Relaxed structures: In4P3As

In In4P3As, one P atom in 12 (site 1 of 2) was replaced by Ge or Te. All runs used one cell of 32 atoms, in which the atoms and the lattice relaxed.

In4P3As (I-42m), relaxed in r2SCAN (VASP):
{"group": "I-42m", "cell": {"a": 5.958, "c": 11.891}, "sites": [["As", "2b", 0, 0, 0.5], ["In", "8i", 0.2447, 0.2447, 0.127], ["P", "2a", 0, 0, 0], ["P", "4d", 0, 0.5, 0.25]]}

Ge substituting for P (site 1 of 2) in In4P3As (I-42m), 1 in 12, spin-polarized, relaxed in r2SCAN (VASP):
{"group": "I-4m2", "cell": {"a": 8.398, "c": 24.114}, "sites": [["As", "4e", 0, 0, 0.2475], ["As", "4f", 0, 0.5, 0.0005], ["Ge", "2a", 0, 0, 0], ["In", "8i", 0, 0.2445, 0.5632], ["In", "8i", 0, 0.2459, 0.0664], ["In", "8i", 0, 0.2521, 0.3117], ["In", "8i", 0, 0.2575, 0.8142], ["P", "2b", 0, 0, 0.5], ["P", "2c", 0, 0.5, 0.25], ["P", "2d", 0, 0.5, 0.75], ["P", "16j", 0.2471, 0.2472, 0.374]]}

Ge substituting for P (site 1 of 2) in In4P3As (I-42m), 1 in 12, spin-polarized, relaxed in PBEsol (GPAW):
{"group": "I-4m2", "cell": {"a": 8.35, "c": 23.973}, "sites": [["As", "4e", 0, 0, 0.2473], ["As", "4f", 0, 0.5, 0.0006], ["Ge", "2a", 0, 0, 0], ["In", "8i", 0, 0.2445, 0.5631], ["In", "8i", 0, 0.2458, 0.0664], ["In", "8i", 0, 0.252, 0.3117], ["In", "8i", 0, 0.2578, 0.8143], ["P", "2b", 0, 0, 0.5], ["P", "2c", 0, 0.5, 0.25], ["P", "2d", 0, 0.5, 0.75], ["P", "16j", 0.2469, 0.2472, 0.374]]}

Te substituting for P (site 1 of 2) in In4P3As (I-42m), 1 in 12, relaxed in r2SCAN (VASP):
{"group": "I-4m2", "cell": {"a": 8.507, "c": 24.055}, "sites": [["As", "4e", 0, 0, 0.2476], ["As", "4f", 0, 0.5, 0.5011], ["In", "8i", 0, 0.2418, 0.5634], ["In", "8i", 0, 0.2518, 0.311], ["In", "8i", 0, 0.2572, 0.8135], ["In", "8i", 0, 0.2701, 0.0716], ["P", "2b", 0, 0, 0.5], ["P", "2c", 0, 0.5, 0.25], ["P", "2d", 0, 0.5, 0.75], ["P", "16j", 0.2447, 0.2475, 0.6268], ["Te", "2a", 0, 0, 0]]}

Te substituting for P (site 1 of 2) in In4P3As (I-42m), 1 in 12, relaxed in PBEsol (GPAW):
{"group": "I-4m2", "cell": {"a": 8.456, "c": 23.902}, "sites": [["As", "4e", 0, 0, 0.2477], ["As", "4f", 0, 0.5, 0.5013], ["In", "8i", 0, 0.2415, 0.5634], ["In", "8i", 0, 0.2523, 0.3112], ["In", "8i", 0, 0.2573, 0.8135], ["In", "8i", 0, 0.2696, 0.0714], ["P", "2b", 0, 0, 0.5], ["P", "2c", 0, 0.5, 0.25], ["P", "2d", 0, 0.5, 0.75], ["P", "16j", 0.2447, 0.2477, 0.6268], ["Te", "2a", 0, 0, 0]]}
